Monoclinic CrMn2AsO7 from first principles

The starting structure is that of Mn2VPO7 (Cm), with V replaced by Cr, and P replaced by As.

Method
VASP relaxed the atoms and the lattice in PBE+U, with PBE PAW potentials (O, Cr_pv, Mn_pv, As), a 520 eV cutoff, Gaussian smearing of 0.05 eV, U = 3.7 eV on Cr d, U = 3.9 eV on Mn d and 5×5×5 k-points along the computed cell's own vectors. r2SCAN was run once at that geometry, with no U, from the same starting spins. Its potential for Cr has the 3p shell in the core. The spins are collinear and spin–orbit coupling is left out, so no moment has an orbital part. An atom's moment is the part within a sphere round it, so the atoms' moments needn't add up to the cell's. In a test, such moments on V to Ni lay typically 0.2 to 0.4 μB from measured ordered moments. In a test, a search of spin orders like the one below ended with antiparallel spins for three in four known antiferromagnets, and with parallel ones for seven in eight ferromagnets.

Computing times, on virtual CPUs of a shared server
Method | k-points | Work | Runs | Total CPU time
PBE+U (VASP) | 5×5×5 | 1 cell of 11 atoms, relaxed | 10 | 2.9 h
r2SCAN (VASP) | 5×5×5 | 1 cell of 11 atoms, fixed geometry | 1 | 16 min
A total includes any relaxation, mostly from another method's geometry, and further runs for band edges, spin states, other properties or references, whose cells and meshes can differ.

A machine-learned potential finds that the relaxed structure, once disturbed, distorts and gains about 12 meV per atom or more. In a metal, r2SCAN tends to overstate moments. The PBE+U formation energy is against the pure elements, each relaxed by the same method but with no U on Cr or Mn. It includes the fitted corrections of Wang et al. (2021) that the Materials Project uses: −0.687 eV for each O, −1.999 eV for each Cr and −1.668 eV for each Mn. In a test on known compounds, such values lay typically 0.05 eV per atom from measured enthalpies, and over 0.18 in one case of ten. It doesn't show whether the crystal is stable against other compounds.

Structure
The crystal is monoclinic (Cm). Its 11-atom cell in fractional coordinates:
a, b, c = 5.469, 5.469, 4.991 Å; α, β, γ = 96.48°, 96.48°, 107.88°
O 0.1865 0.1865 0.5975
O 0.0086 0.0086 0.0437
O 0.5983 0.5983 0.7157
O 0.6885 0.0328 0.4845
O 0.0328 0.6885 0.4845
O 0.5456 0.2241 0.0736
O 0.2241 0.5456 0.0736
Cr 0.8877 0.8877 0.6795
Mn 0.3119 0.9372 0.283
Mn 0.9372 0.3119 0.283
As 0.3944 0.3944 0.8813

Spin moments in μB, in the same order of atoms:
PBE+U: 0.01 −0.08 0.00 −0.18 −0.18 0.01 0.01 2.22 4.39 4.39 0.03
r2SCAN: 0.04 −0.02 0.02 −0.11 −0.11 0.04 0.04 2.10 4.26 4.26 0.04

Results
Net spin moment of the 11-atom cell: PBE+U gives 11.00 μB, r2SCAN gives 11.00 μB
Formation energy: PBE+U gives −1.935 eV/atom
Volume: PBE+U gives 12.68 Å³ per atom

In PBE+U the state given has parallel spins, and no gap or one of under 0.1 eV. Its spins started with sizes of 4 μB on Cr and 5 μB on Mn. The crystal was first relaxed from a start with parallel spins, and two other patterns of signs were then tried at that geometry. The first state is the one given. The nearest other had antiparallel spins that don't cancel, with a net moment of 7.00 μB for this cell, and lay 108 meV per atom of Cr or Mn above it. An order that wasn't tried may lie lower. The relaxation kept the symmetry of the atoms and their starting spins. Any distortions of under 0.02 Å were then averaged out.